Relaxed structures: Ga4P2AsSb

Biaxial strain was applied to Ga4P2AsSb in the (0001) plane. Positive strain is tensile. The atoms and the rest of the lattice relaxed, so that the only stress is the imposed one.

Ga4P2AsSb (P3m1), relaxed in r2SCAN (VASP):
{"group": "P3m1", "cell": {"a": 3.998, "c": 13.228}, "sites": [["As", "1b", "1/3", "2/3", 0.6867], ["Ga", "1b", "1/3", "2/3", 0.5003], ["Ga", "1b", "1/3", "2/3", 0.9851], ["Ga", "1c", "2/3", "1/3", 0.2665], ["Ga", "1c", "2/3", "1/3", 0.7499], ["P", "1c", "2/3", "1/3", 0.4446], ["P", "1c", "2/3", "1/3", 0.9296], ["Sb", "1b", "1/3", "2/3", 0.1853]]}

Ga4P2AsSb (P3m1), relaxed in PBEsol (VASP):
{"group": "P3m1", "cell": {"a": 3.99, "c": 13.178}, "sites": [["As", "1b", "1/3", "2/3", 0.687], ["Ga", "1b", "1/3", "2/3", 0.5002], ["Ga", "1b", "1/3", "2/3", 0.9841], ["Ga", "1c", "2/3", "1/3", 0.267], ["Ga", "1c", "2/3", "1/3", 0.7498], ["P", "1c", "2/3", "1/3", 0.4453], ["P", "1c", "2/3", "1/3", 0.9298], ["Sb", "1b", "1/3", "2/3", 0.1847]]}

Ga4P2AsSb (P3m1), relaxed in N12 (VASP):
{"group": "P3m1", "cell": {"a": 3.977, "c": 13.142}, "sites": [["As", "1b", "1/3", "2/3", 0.6869], ["Ga", "1b", "1/3", "2/3", 0.5005], ["Ga", "1b", "1/3", "2/3", 0.9835], ["Ga", "1c", "2/3", "1/3", 0.268], ["Ga", "1c", "2/3", "1/3", 0.749], ["P", "1c", "2/3", "1/3", 0.446], ["P", "1c", "2/3", "1/3", 0.929], ["Sb", "1b", "1/3", "2/3", 0.1851]]}

Ga4P2AsSb (P3m1), -1.5% biaxial strain in the (0001) plane, relaxed in r2SCAN (VASP):
{"group": "P3m1", "cell": {"a": 3.939, "c": 13.295}, "sites": [["As", "1b", "1/3", "2/3", 0.686], ["Ga", "1b", "1/3", "2/3", 0.5008], ["Ga", "1b", "1/3", "2/3", 0.9858], ["Ga", "1c", "2/3", "1/3", 0.2673], ["Ga", "1c", "2/3", "1/3", 0.7505], ["P", "1c", "2/3", "1/3", 0.4442], ["P", "1c", "2/3", "1/3", 0.929], ["Sb", "1b", "1/3", "2/3", 0.1845]]}

Ga4P2AsSb (P3m1), -1.5% biaxial strain in the (0001) plane, relaxed in PBEsol (VASP):
{"group": "P3m1", "cell": {"a": 3.93, "c": 13.259}, "sites": [["As", "1b", "1/3", "2/3", 0.6862], ["Ga", "1b", "1/3", "2/3", 0.5009], ["Ga", "1b", "1/3", "2/3", 0.9846], ["Ga", "1c", "2/3", "1/3", 0.2681], ["Ga", "1c", "2/3", "1/3", 0.7506], ["P", "1c", "2/3", "1/3", 0.4448], ["P", "1c", "2/3", "1/3", 0.9292], ["Sb", "1b", "1/3", "2/3", 0.1837]]}

Ga4P2AsSb (P3m1), -1.5% biaxial strain in the (0001) plane, relaxed in N12 (VASP):
{"group": "P3m1", "cell": {"a": 3.917, "c": 13.224}, "sites": [["As", "1b", "1/3", "2/3", 0.686], ["Ga", "1b", "1/3", "2/3", 0.501], ["Ga", "1b", "1/3", "2/3", 0.9845], ["Ga", "1c", "2/3", "1/3", 0.2688], ["Ga", "1c", "2/3", "1/3", 0.7499], ["P", "1c", "2/3", "1/3", 0.4452], ["P", "1c", "2/3", "1/3", 0.9285], ["Sb", "1b", "1/3", "2/3", 0.1842]]}

Ga4P2AsSb (P3m1), +1.5% biaxial strain in the (0001) plane, relaxed in r2SCAN (VASP):
{"group": "P3m1", "cell": {"a": 4.059, "c": 13.158}, "sites": [["As", "1b", "1/3", "2/3", 0.6873], ["Ga", "1b", "1/3", "2/3", 0.4998], ["Ga", "1b", "1/3", "2/3", 0.9848], ["Ga", "1c", "2/3", "1/3", 0.2656], ["Ga", "1c", "2/3", "1/3", 0.7491], ["P", "1c", "2/3", "1/3", 0.445], ["P", "1c", "2/3", "1/3", 0.9301], ["Sb", "1b", "1/3", "2/3", 0.1864]]}

Ga4P2AsSb (P3m1), +1.5% biaxial strain in the (0001) plane, relaxed in PBEsol (VASP):
{"group": "P3m1", "cell": {"a": 4.05, "c": 13.104}, "sites": [["As", "1b", "1/3", "2/3", 0.6877], ["Ga", "1b", "1/3", "2/3", 0.4997], ["Ga", "1b", "1/3", "2/3", 0.9837], ["Ga", "1c", "2/3", "1/3", 0.266], ["Ga", "1c", "2/3", "1/3", 0.7491], ["P", "1c", "2/3", "1/3", 0.4457], ["P", "1c", "2/3", "1/3", 0.9304], ["Sb", "1b", "1/3", "2/3", 0.1858]]}

Ga4P2AsSb (P3m1), +1.5% biaxial strain in the (0001) plane, relaxed in N12 (VASP):
{"group": "P3m1", "cell": {"a": 4.037, "c": 13.07}, "sites": [["As", "1b", "1/3", "2/3", 0.6875], ["Ga", "1b", "1/3", "2/3", 0.4999], ["Ga", "1b", "1/3", "2/3", 0.9831], ["Ga", "1c", "2/3", "1/3", 0.2671], ["Ga", "1c", "2/3", "1/3", 0.7483], ["P", "1c", "2/3", "1/3", 0.4464], ["P", "1c", "2/3", "1/3", 0.9295], ["Sb", "1b", "1/3", "2/3", 0.1861]]}

Ga4P2AsSb (P3m1), +3% biaxial strain in the (0001) plane, relaxed in r2SCAN (VASP):
{"group": "P3m1", "cell": {"a": 4.119, "c": 13.093}, "sites": [["As", "1b", "1/3", "2/3", 0.6881], ["Ga", "1b", "1/3", "2/3", 0.4996], ["Ga", "1b", "1/3", "2/3", 0.9839], ["Ga", "1c", "2/3", "1/3", 0.265], ["Ga", "1c", "2/3", "1/3", 0.7483], ["P", "1c", "2/3", "1/3", 0.4456], ["P", "1c", "2/3", "1/3", 0.9305], ["Sb", "1b", "1/3", "2/3", 0.187]]}

Ga4P2AsSb (P3m1), +3% biaxial strain in the (0001) plane, relaxed in PBEsol (VASP):
{"group": "P3m1", "cell": {"a": 4.109, "c": 13.035}, "sites": [["As", "1b", "1/3", "2/3", 0.6884], ["Ga", "1b", "1/3", "2/3", 0.4991], ["Ga", "1b", "1/3", "2/3", 0.9833], ["Ga", "1c", "2/3", "1/3", 0.265], ["Ga", "1c", "2/3", "1/3", 0.7485], ["P", "1c", "2/3", "1/3", 0.446], ["P", "1c", "2/3", "1/3", 0.9309], ["Sb", "1b", "1/3", "2/3", 0.1867]]}

Ga4P2AsSb (P3m1), +3% biaxial strain in the (0001) plane, relaxed in N12 (VASP):
{"group": "P3m1", "cell": {"a": 4.096, "c": 13.003}, "sites": [["As", "1b", "1/3", "2/3", 0.6883], ["Ga", "1b", "1/3", "2/3", 0.4995], ["Ga", "1b", "1/3", "2/3", 0.9828], ["Ga", "1c", "2/3", "1/3", 0.266], ["Ga", "1c", "2/3", "1/3", 0.7477], ["P", "1c", "2/3", "1/3", 0.4467], ["P", "1c", "2/3", "1/3", 0.9301], ["Sb", "1b", "1/3", "2/3", 0.187]]}

Ga4P2AsSb (P3m1), +3% biaxial strain in the (0001) plane, other dimensions held, relaxed in r2SCAN (VASP):
{"group": "P3m1", "cell": {"a": 4.119, "c": 13.223}, "sites": [["As", "1b", "1/3", "2/3", 0.6878], ["Ga", "1b", "1/3", "2/3", 0.4998], ["Ga", "1b", "1/3", "2/3", 0.9843], ["Ga", "1c", "2/3", "1/3", 0.2652], ["Ga", "1c", "2/3", "1/3", 0.7488], ["P", "1c", "2/3", "1/3", 0.445], ["P", "1c", "2/3", "1/3", 0.9302], ["Sb", "1b", "1/3", "2/3", 0.1869]]}

Ga4P2AsSb (P3m1), +3% biaxial strain in the (0001) plane, other dimensions held, relaxed in PBEsol (VASP):
{"group": "P3m1", "cell": {"a": 4.109, "c": 13.178}, "sites": [["As", "1b", "1/3", "2/3", 0.688], ["Ga", "1b", "1/3", "2/3", 0.4996], ["Ga", "1b", "1/3", "2/3", 0.9837], ["Ga", "1c", "2/3", "1/3", 0.2655], ["Ga", "1c", "2/3", "1/3", 0.7488], ["P", "1c", "2/3", "1/3", 0.4456], ["P", "1c", "2/3", "1/3", 0.9304], ["Sb", "1b", "1/3", "2/3", 0.1866]]}

Ga4P2AsSb (P3m1), +3% biaxial strain in the (0001) plane, other dimensions held, relaxed in N12 (VASP):
{"group": "P3m1", "cell": {"a": 4.096, "c": 13.142}, "sites": [["As", "1b", "1/3", "2/3", 0.6878], ["Ga", "1b", "1/3", "2/3", 0.4997], ["Ga", "1b", "1/3", "2/3", 0.9831], ["Ga", "1c", "2/3", "1/3", 0.2663], ["Ga", "1c", "2/3", "1/3", 0.7482], ["P", "1c", "2/3", "1/3", 0.4461], ["P", "1c", "2/3", "1/3", 0.9297], ["Sb", "1b", "1/3", "2/3", 0.1869]]}
